Crystal record: Ti2TaSi3 (Pmmm)

This crystal was derived from Ti2TaAl3 (Pmmm; itself made from TiAl by substitution) by replacing Al by Si.

Structure relaxed by PBEsol in our DFT code. Relaxed separately: the hybrid HSE06 (our DFT code).

Computing times, on virtual CPUs of a shared AMD EPYC server
Method | k-points | One run
PBEsol (our DFT code) | 13×9×4 | 16 s on 1 CPU
r2SCAN (our DFT code) | 13×9×4 | 40 s on 1 CPU
r2SCAN-L (VASP) | 13×9×4 | not given
HSE06 (our DFT code) | 11×7×3 | 40 s on 2 CPUs
HSE12s (our DFT code) | 11×7×3 | 45 s on 2 CPUs
PBEsol+DMFT (w2dynamics) | 12×10×4 | not given
One run is the wall time to compute the 6-atom cell from scratch, at fixed geometry with those k-points, plus any analysis of its bands, orbitals and charges, which differs between methods. DMFT's k-points and times are for primitive cells, which can have fewer atoms, and one run covers its bands and all the iterations of its loop.

A machine-learned potential finds that this structure, once disturbed, distorts and gains at least 39 meV per atom. In a related crystal, the Drude plasma energy (mean over directions) still moved with a finer grid through the Fermi surface. PBEsol: This metal's phonons change too much with the k-mesh or smearing to give. The plasma energy is the unscreened one, from the bands' slopes on the Fermi surface, which was sampled on a fine grid of its own, and not on the k-mesh. It is not the plasmon's energy, which is shifted by transitions between bands. Among metals that have been measured, Drude fits to optical data mostly come within 10% of such values for simple and noble metals. They are up to about 40% lower for transition metals and their compounds, and lower still for strongly correlated ones. The mean over directions is a root mean square. Spin-orbit coupling can matter with Ta: in tests on metals with 5d elements, it lowered the plasma energy by 5% typically and 17% at most. The product ρλ of resistivity and mean free path follows from the Fermi surface alone, which was sampled on a fine grid of its own, and not on the k-mesh. It assumes one mean free path λ for all electrons, and gives neither ρ nor λ by itself. The smaller it is, the less resistivity a thin film's or wire's surfaces add. As a guide to real films it is rough: among metals that have been measured, fits to resistivity against thickness match it for some, and are larger for most, at times tenfold. The mean over directions is a harmonic one. Spin-orbit coupling can matter with Ta: in tests on W and Pt, it raised ρλ by 10 to 25%. HSE06 tends to make a metal's bands too wide and its moments too large, so a GGA is often nearer to measurement.

Formation energy (eV/atom): PBEsol gives −0.472, HSE06 gives −0.413
Volume per atom (Å³): PBEsol gives 14.46, HSE06 gives 14.63
Drude plasma energy (mean over directions), in eV: PBEsol gives 6.05
Resistivity times mean free path, ρλ (mean over directions), in 10⁻¹⁶ Ω m²: PBEsol gives 8.16

It has no band gap in PBEsol, and the states at the Fermi level are mainly Ti d and Ta d. It has none in HSE06 or HSE12s either. r2SCAN-L in the program VASP disagrees on the formation energy, giving −0.289 eV/atom. Dynamical mean-field theory (PBEsol+DMFT in w2dynamics; U = 3.7 eV and J = 0.57 eV on Ti d) describes the paramagnet at 600 K. Such results depend on U and J. The paramagnet is a Fermi liquid. It has a mass enhancement of 1.1 and no large unscreened d moment.

At 0 K, PBEsol finds it unstable, with imaginary vibration at the zone centre (down to 106i cm⁻¹).

The crystal is orthorhombic (Pmmm). Its primitive cell in fractional coordinates:
a, b, c = 2.773, 3.768, 8.302 Å; α, β, γ = 90°, 90°, 90°
Si 0 0 0.674
Si 0 0 0.326
Si 0 0 0
Ti 0.5 0.5 0.1628
Ti 0.5 0.5 0.8372
Ta 0.5 0.5 0.5